Tetragonal Au9AgIn2 from first principles

This crystal was derived from Au9AgIn2 (P4/mmm) by rearranging the Ag and In atoms into a pattern of space group I4/mmm.

r2SCAN: meta-GGA DFT (VASP), gave the structure
PBEsol: plane-wave DFT (VASP), relaxed for itself
SevenNet-0: machine-learned potential, relaxed for itself

Computing times, on virtual CPUs of a shared Intel Xeon server
Method | k-points | One run
r2SCAN (VASP) | 6×6×6 | not given
r2SCAN (GPAW) | 6×6×6 | 44 min on 8 CPUs
PBEsol (VASP) | 6×6×6 | not given
SevenNet-0 | n/a | under 1 s on 1 CPU
One run is the wall time to compute the 24-atom cell from scratch, at fixed geometry with those k-points, plus any analysis of its bands, orbitals and charges, which differs between methods.

The density of states is a broadened average over interpolated bands, and can be 20% or more from the value at the Fermi level itself. The k-mesh alone can make changes of about 3% in the density of states, so its trend here is hardly resolved.

Method | Formation energy (eV/atom) | Volume per atom (Å³) | Bulk modulus (GPa) | Density of states within 0.4 eV of E_F (states/eV per atom)
r2SCAN | −0.104 | 18.12 | n/a | 0.31
PBEsol | −0.098 | 17.55 | n/a | 0.33
SevenNet-0 | −0.109 | 18.73 | 115 | n/a

It has no band gap in r2SCAN.

At 0 K, SevenNet-0 finds no imaginary vibration at the zone centre.

{"space_group": "I4/mmm (No. 139)", "abc_angstrom": [5.871, 5.871, 25.23], "angles": [90, 90, 90], "sites": [["Ag", "4e", 0, 0, 0.3328], ["In", "4e", 0, 0, 0.1676], ["In", "2a", 0, 0, 0], ["In", "2b", 0, 0, 0.5], ["Au", "8g", 0, 0.5, 0.1669], ["Au", "16m", 0.2509, 0.2509, 0.084], ["Au", "4c", 0, 0.5, 0], ["Au", "8f", 0.25, 0.25, 0.25]]}